Relaxed structures: Fe2Ni

The crystal structure of Fe2Ni was changed from Cmme to Fd-3m or P-3m1. The composition was held, and the atoms and the lattice relaxed within each structure's symmetry.

Fe2Ni (Fd-3m), spin-polarized, relaxed in PBEsol (VASP):
{"group": "Fd-3m", "origin": 2, "cell": {"a": 6.436}, "sites": [["Fe", "16c", 0, 0, 0], ["Ni", "8b", 0.125, 0.125, 0.625]]}

Fe2Ni (P-3m1), spin-polarized, unstable to distortion according to a learned potential, relaxed in PBEsol (VASP):
{"group": "P-3m1", "cell": {"a": 2.482, "c": 6.174}, "sites": [["Fe", "2d", "1/3", "2/3", 0.672], ["Ni", "1a", 0, 0, 0]]}
